Relaxed structures: Co4ZnGa3

In Co4ZnGa3, every Ga atom was replaced by Al or In. Each began in the structure of Co4ZnGa3, and the atoms and the lattice relaxed within its symmetry.

Co4ZnGa3 (P4/mmm), relaxed in r2SCAN (our DFT code):
{"group": "P4/mmm", "cell": {"a": 2.842, "c": 11.35}, "sites": [["Co", "2g", 0, 0, 0.1285], ["Co", "2g", 0, 0, 0.3757], ["Ga", "1d", 0.5, 0.5, 0.5], ["Ga", "2h", 0.5, 0.5, 0.2472], ["Zn", "1c", 0.5, 0.5, 0]]}

Co4ZnGa3 (P4/mmm), relaxed in AM05 (VASP):
{"group": "P4/mmm", "cell": {"a": 2.833, "c": 11.318}, "sites": [["Co", "2g", 0, 0, 0.1282], ["Co", "2g", 0, 0, 0.3756], ["Ga", "1d", 0.5, 0.5, 0.5], ["Ga", "2h", 0.5, 0.5, 0.2473], ["Zn", "1c", 0.5, 0.5, 0]]}

Co4ZnGa3 (P4/mmm), relaxed in BEEF-vdW (VASP):
{"group": "P4/mmm", "cell": {"a": 2.888, "c": 11.537}, "sites": [["Co", "2g", 0, 0, 0.1293], ["Co", "2g", 0, 0, 0.3759], ["Ga", "1d", 0.5, 0.5, 0.5], ["Ga", "2h", 0.5, 0.5, 0.2477], ["Zn", "1c", 0.5, 0.5, 0]]}

Co4ZnGa3 (P4/mmm), relaxed in HISS (our DFT code):
{"group": "P4/mmm", "cell": {"a": 2.821, "c": 11.287}, "sites": [["Co", "2g", 0, 0, 0.1313], ["Co", "2g", 0, 0, 0.3765], ["Ga", "1d", 0.5, 0.5, 0.5], ["Ga", "2h", 0.5, 0.5, 0.2471], ["Zn", "1c", 0.5, 0.5, 0]]}

Co4ZnGa3 (P4/mmm), relaxed in HSE06 (our DFT code):
{"group": "P4/mmm", "cell": {"a": 2.841, "c": 11.361}, "sites": [["Co", "2g", 0, 0, 0.1309], ["Co", "2g", 0, 0, 0.3764], ["Ga", "1d", 0.5, 0.5, 0.5], ["Ga", "2h", 0.5, 0.5, 0.2473], ["Zn", "1c", 0.5, 0.5, 0]]}

Co4ZnGa3 (P4/mmm), relaxed in LDA (CP2K):
{"group": "P4/mmm", "cell": {"a": 2.815, "c": 11.233}, "sites": [["Co", "2g", 0, 0, 0.1279], ["Co", "2g", 0, 0, 0.3754], ["Ga", "1d", 0.5, 0.5, 0.5], ["Ga", "2h", 0.5, 0.5, 0.2471], ["Zn", "1c", 0.5, 0.5, 0]]}

Co4ZnAl3 (P4/mmm), relaxed in PBEsol (our DFT code):
{"group": "P4/mmm", "cell": {"a": 2.822, "c": 11.294}, "sites": [["Al", "1d", 0.5, 0.5, 0.5], ["Al", "2h", 0.5, 0.5, 0.2481], ["Co", "2g", 0, 0, 0.1274], ["Co", "2g", 0, 0, 0.3757], ["Zn", "1c", 0.5, 0.5, 0]]}

Co4ZnAl3 (P4/mmm), relaxed in AM05 (VASP):
{"group": "P4/mmm", "cell": {"a": 2.821, "c": 11.289}, "sites": [["Al", "1d", 0.5, 0.5, 0.5], ["Al", "2h", 0.5, 0.5, 0.2481], ["Co", "2g", 0, 0, 0.1273], ["Co", "2g", 0, 0, 0.3756], ["Zn", "1c", 0.5, 0.5, 0]]}

Co4ZnAl3 (P4/mmm), relaxed in BEEF-vdW (VASP):
{"group": "P4/mmm", "cell": {"a": 2.859, "c": 11.483}, "sites": [["Al", "1d", 0.5, 0.5, 0.5], ["Al", "2h", 0.5, 0.5, 0.2496], ["Co", "2g", 0, 0, 0.13], ["Co", "2g", 0, 0, 0.3764], ["Zn", "1c", 0.5, 0.5, 0]]}

Co4ZnAl3 (P4/mmm), relaxed in HSE06 (our DFT code):
{"group": "P4/mmm", "cell": {"a": 2.814, "c": 11.318}, "sites": [["Al", "1d", 0.5, 0.5, 0.5], ["Al", "2h", 0.5, 0.5, 0.2486], ["Co", "2g", 0, 0, 0.1324], ["Co", "2g", 0, 0, 0.3769], ["Zn", "1c", 0.5, 0.5, 0]]}

Co4ZnAl3 (P4/mmm), relaxed in LDA (CP2K):
{"group": "P4/mmm", "cell": {"a": 2.789, "c": 11.176}, "sites": [["Al", "1d", 0.5, 0.5, 0.5], ["Al", "2h", 0.5, 0.5, 0.2487], ["Co", "2g", 0, 0, 0.1282], ["Co", "2g", 0, 0, 0.3759], ["Zn", "1c", 0.5, 0.5, 0]]}

Co4ZnIn3 (P4/mmm), relaxed in PBEsol (our DFT code):
{"group": "P4/mmm", "cell": {"a": 3.025, "c": 11.975}, "sites": [["Co", "2g", 0, 0, 0.1087], ["Co", "2g", 0, 0, 0.3699], ["In", "1d", 0.5, 0.5, 0.5], ["In", "2h", 0.5, 0.5, 0.238], ["Zn", "1c", 0.5, 0.5, 0]]}

Co4ZnIn3 (P4/mmm), relaxed in AM05 (VASP):
{"group": "P4/mmm", "cell": {"a": 3.023, "c": 11.959}, "sites": [["Co", "2g", 0, 0, 0.1091], ["Co", "2g", 0, 0, 0.3701], ["In", "1d", 0.5, 0.5, 0.5], ["In", "2h", 0.5, 0.5, 0.2382], ["Zn", "1c", 0.5, 0.5, 0]]}

Co4ZnIn3 (P4/mmm), relaxed in BEEF-vdW (VASP):
{"group": "P4/mmm", "cell": {"a": 3.09, "c": 12.221}, "sites": [["Co", "2g", 0, 0, 0.1092], ["Co", "2g", 0, 0, 0.3701], ["In", "1d", 0.5, 0.5, 0.5], ["In", "2h", 0.5, 0.5, 0.2384], ["Zn", "1c", 0.5, 0.5, 0]]}

Co4ZnIn3 (P4/mmm), relaxed in HISS (our DFT code):
{"group": "P4/mmm", "cell": {"a": 3.019, "c": 11.911}, "sites": [["Co", "2g", 0, 0, 0.1116], ["Co", "2g", 0, 0, 0.3706], ["In", "1d", 0.5, 0.5, 0.5], ["In", "2h", 0.5, 0.5, 0.2387], ["Zn", "1c", 0.5, 0.5, 0]]}

Co4ZnIn3 (P4/mmm), relaxed in HSE06 (our DFT code):
{"group": "P4/mmm", "cell": {"a": 3.039, "c": 11.976}, "sites": [["Co", "2g", 0, 0, 0.1116], ["Co", "2g", 0, 0, 0.3708], ["In", "1d", 0.5, 0.5, 0.5], ["In", "2h", 0.5, 0.5, 0.2386], ["Zn", "1c", 0.5, 0.5, 0]]}

Co4ZnIn3 (P4/mmm), relaxed in LDA (CP2K):
{"group": "P4/mmm", "cell": {"a": 3.001, "c": 11.892}, "sites": [["Co", "2g", 0, 0, 0.108], ["Co", "2g", 0, 0, 0.3696], ["In", "1d", 0.5, 0.5, 0.5], ["In", "2h", 0.5, 0.5, 0.2378], ["Zn", "1c", 0.5, 0.5, 0]]}

Co4ZnAl3 (P4/mmm), held on the lattice of Co4ZnGa3, relaxed in r2SCAN (our DFT code):
{"group": "P4/mmm", "cell": {"a": 2.843, "c": 11.349}, "sites": [["Al", "1d", 0.5, 0.5, 0.5], ["Al", "2h", 0.5, 0.5, 0.2482], ["Co", "2g", 0, 0, 0.1283], ["Co", "2g", 0, 0, 0.3759], ["Zn", "1c", 0.5, 0.5, 0]]}

Co4ZnAl3 (P4/mmm), held on the lattice of Co4ZnGa3, relaxed in PBEsol (our DFT code):
{"group": "P4/mmm", "cell": {"a": 2.837, "c": 11.329}, "sites": [["Al", "1d", 0.5, 0.5, 0.5], ["Al", "2h", 0.5, 0.5, 0.248], ["Co", "2g", 0, 0, 0.1275], ["Co", "2g", 0, 0, 0.3757], ["Zn", "1c", 0.5, 0.5, 0]]}

Co4ZnAl3 (P4/mmm), held on the lattice of Co4ZnGa3, relaxed in AM05 (VASP):
{"group": "P4/mmm", "cell": {"a": 2.833, "c": 11.319}, "sites": [["Al", "1d", 0.5, 0.5, 0.5], ["Al", "2h", 0.5, 0.5, 0.2481], ["Co", "2g", 0, 0, 0.1274], ["Co", "2g", 0, 0, 0.3756], ["Zn", "1c", 0.5, 0.5, 0]]}

Co4ZnAl3 (P4/mmm), held on the lattice of Co4ZnGa3, relaxed in BEEF-vdW (VASP):
{"group": "P4/mmm", "cell": {"a": 2.888, "c": 11.537}, "sites": [["Al", "1d", 0.5, 0.5, 0.5], ["Al", "2h", 0.5, 0.5, 0.2495], ["Co", "2g", 0, 0, 0.1303], ["Co", "2g", 0, 0, 0.3765], ["Zn", "1c", 0.5, 0.5, 0]]}

Co4ZnAl3 (P4/mmm), held on the lattice of Co4ZnGa3, relaxed in HSE06 (our DFT code):
{"group": "P4/mmm", "cell": {"a": 2.841, "c": 11.359}, "sites": [["Al", "1d", 0.5, 0.5, 0.5], ["Al", "2h", 0.5, 0.5, 0.2485], ["Co", "2g", 0, 0, 0.1327], ["Co", "2g", 0, 0, 0.3769], ["Zn", "1c", 0.5, 0.5, 0]]}

Co4ZnAl3 (P4/mmm), held on the lattice of Co4ZnGa3, relaxed in LDA (CP2K):
{"group": "P4/mmm", "cell": {"a": 2.815, "c": 11.233}, "sites": [["Al", "1d", 0.5, 0.5, 0.5], ["Al", "2h", 0.5, 0.5, 0.2485], ["Co", "2g", 0, 0, 0.1282], ["Co", "2g", 0, 0, 0.3759], ["Zn", "1c", 0.5, 0.5, 0]]}
